Bi3Te2Se2 (C2/m)

The starting structure is a calculated one from the Alexandria database (agm005559953).

Structure relaxed by PBEsol in our DFT code. Relaxed separately: the machine-learned potential PET-MAD-S 1.6 and the hybrid HSE06 (our DFT code).

Computing times, on virtual CPUs of a shared AMD EPYC server
Method | k-points | One run
PBEsol (our DFT code) | 9×9×5 | 1.9 min on 1 CPU
MS-B86bl (VASP) | 9×9×5 | not given
r2SCAN (our DFT code) | 9×9×5 | 53 s on 2 CPUs
HSE03 (our DFT code) | 9×9×5 | 53 s on 16 CPUs
HSE06 (our DFT code) | 9×9×5 | 54 s on 16 CPUs
PET-MAD-S 1.6 | n/a | under 1 s on 1 CPU
One run is the wall time to compute the 7-atom cell from scratch, at fixed geometry with those k-points, plus any analysis of its bands, orbitals and charges, which differs between methods.

HSE06 tends to make a metal's bands too wide and its moments too large, so a GGA is often nearer to measurement. The density of states is a broadened average over interpolated bands, and can be 20% or more from the value at the Fermi level itself.

Method | Formation energy (eV/atom) | Bulk modulus (GPa) | Density of states within 0.4 eV of E_F (states/eV per atom) | Shear modulus (GPa)
PBEsol | −0.239 | 31 | 0.37 | 11
PET-MAD-S 1.6 | −0.294 | 26 | n/a | 12
HSE06 | −0.244 | 26 | 0.32 | 9

The tight-binding model GFN1-xTB disagrees on the bulk modulus, giving 58 GPa.

At 0 K, PBEsol finds no imaginary vibration at the zone centre.

The crystal is monoclinic (C2/m). Its primitive cell in POSCAR format:
Bi3Te2Se2
1.0
7.0289 -2.1775 0.0498
7.0289 2.1775 0.0498
-0.6146 0 7.3771
Se Te Bi
2 2 3
Direct
0.3711 0.3711 0.0966
0.6289 0.6289 0.9034
0.1161 0.1161 0.3851
0.8839 0.8839 0.6149
0 0 0
0.2571 0.2571 0.7517
0.7429 0.7429 0.2483